Rb2FeSe2O6 (R-3m)

The starting structure is that of Cs2CdSe2O6 (R-3m), with Cd replaced by Fe, and Cs replaced by Rb.

VASP relaxed the atoms and the lattice in PBE+U, with PBE PAW potentials (O, Fe_pv, Se, Rb_sv), a 520 eV cutoff, Gaussian smearing of 0.05 eV, U = 5.3 eV on Fe d and 4×3×3 k-points along the computed cell's own vectors. r2SCAN was run once at that geometry, with no U, from the same starting spins. The spins are collinear and spin–orbit coupling is left out, so no moment has an orbital part. An atom's moment is the part within a sphere round it, so the atoms' moments needn't add up to the cell's. In a test, such moments on V to Ni lay typically 0.2 to 0.4 μB from measured ordered moments. In a test, a search of spin orders like the one below ended with antiparallel spins for three in four known antiferromagnets, and with parallel ones for seven in eight ferromagnets.

Computing times, on virtual CPUs of a shared server
Method | k-points | Work | Runs | Total CPU time
PBE+U (VASP) | 4×3×3 | 1 cell of 22 atoms, relaxed | 9 | 3.7 h
r2SCAN (VASP) | 4×3×3 | 1 cell of 22 atoms, fixed geometry | 1 | 52 min
A total includes any relaxation, mostly from another method's geometry, and further runs for band edges, spin states, other properties or references, whose cells and meshes can differ.

The PBE+U formation energy is against the pure elements, each relaxed by the same method but with no U on Fe. It includes the fitted corrections of Wang et al. (2021) that the Materials Project uses: −0.687 eV for each O and −2.256 eV for each Fe. In a test on known compounds, such values lay typically 0.05 eV per atom from measured enthalpies, and over 0.18 in one case of ten. It doesn't show whether the crystal is stable against other compounds.

Net spin moment of the 22-atom cell: PBE+U gives 0.00 μB, r2SCAN gives 0.00 μB
Formation energy: PBE+U gives −1.658 eV/atom
Volume: PBE+U gives 16.96 Å³ per atom

In PBE+U the state given has antiparallel spins that cancel, and a gap at the computed k-points. Its spins started with sizes of 5 μB on Fe. The cell was doubled to hold this order. The crystal was first relaxed from a start with parallel spins, and two other patterns of signs were then tried at that geometry. The lower lay 4 meV per atom of Fe below the first state, so it was relaxed in its turn and is the one given. The first had parallel spins, with a net moment of 8.00 μB for this cell. So small a difference leaves the true order open. The relaxation kept the symmetry of the atoms and their starting spins. Any distortions of under 0.02 Å were then averaged out.

The crystal is trigonal (R-3m). Its 22-atom cell in POSCAR format:
Rb2FeSe2O6
1.0
-2.8614 -4.9561 0
2.8614 -1.652 -6.577
5.7228 -3.304 6.577
O Fe Se Rb
12 2 4 4
Direct
0.5 0.4661 0.2553
0.2616 0.2278 0.0169
0.7384 0.2278 0.0169
0.5 0.5339 0.7447
0.2616 0.7722 0.9831
0.7384 0.7722 0.9831
0 0.9661 0.7553
0.7616 0.7278 0.5169
0.2384 0.7278 0.5169
0 0.0339 0.2447
0.7616 0.2722 0.4831
0.2384 0.2722 0.4831
0 0 0
0.5 0.5 0.5
0.5 0.2338 0.1331
0.5 0.7662 0.8669
0 0.7338 0.6331
0 0.2662 0.3669
0 0.3907 0.8047
0 0.6093 0.1953
0.5 0.8907 0.3047
0.5 0.1093 0.6953

Spin moments in μB, in the same order of atoms:
PBE+U: −0.01 0.02 0.02 −0.01 0.02 0.02 0.01 −0.02 −0.02 0.01 −0.02 −0.02 3.76 −3.76 0.00 0.00 0.00 0.00 0.00 0.00 0.00 0.00
r2SCAN: −0.03 0.03 0.03 −0.03 0.03 0.03 0.03 −0.03 −0.03 0.03 −0.03 −0.03 3.66 −3.66 0.00 0.00 0.00 0.00 0.00 0.00 0.00 0.00